Relaxed structures: Cu2MoO4

In Cu2MoO4, every Cu atom was replaced by Li or Au. Each began in the structure of Cu2MoO4, and the atoms and the lattice relaxed within its symmetry.

Cu2MoO4 (Fd-3m), unstable to distortion according to a learned potential, relaxed in PBEsol (Quantum ESPRESSO):
{"group": "Fd-3m", "origin": 2, "cell": {"a": 8.514}, "sites": [["Cu", "16c", 0, 0, 0], ["Mo", "8b", 0.125, 0.125, 0.625], ["O", "32e", 0.0019, 0.0019, 0.7481]]}

Cu2MoO4 (Fd-3m), unstable to distortion according to a learned potential, relaxed in r2SCAN (VASP):
{"group": "Fd-3m", "origin": 2, "cell": {"a": 8.584}, "sites": [["Cu", "16c", 0, 0, 0], ["Mo", "8b", 0.125, 0.125, 0.625], ["O", "32e", 0.0029, 0.0029, 0.7471]]}

Cu2MoO4 (Fd-3m), unstable to distortion according to a learned potential, relaxed in LAK (VASP):
{"group": "Fd-3m", "origin": 2, "cell": {"a": 8.713}, "sites": [["Cu", "16c", 0, 0, 0], ["Mo", "8b", 0.125, 0.125, 0.625], ["O", "32e", 0.0046, 0.0046, 0.7454]]}

Li2MoO4 (Fd-3m), relaxed in LAK (VASP):
{"group": "Fd-3m", "origin": 2, "cell": {"a": 8.445}, "sites": [["Li", "16c", 0, 0, 0], ["Mo", "8b", 0.125, 0.125, 0.625], ["O", "32e", 0.0032, 0.0032, 0.7468]]}

Au2MoO4 (Fd-3m), unstable to distortion according to a learned potential, relaxed in LAK (VASP):
{"group": "Fd-3m", "origin": 2, "cell": {"a": 9.58}, "sites": [["Au", "16c", 0, 0, 0], ["Mo", "8b", 0.125, 0.125, 0.625], ["O", "32e", 0.0174, 0.0174, 0.7326]]}
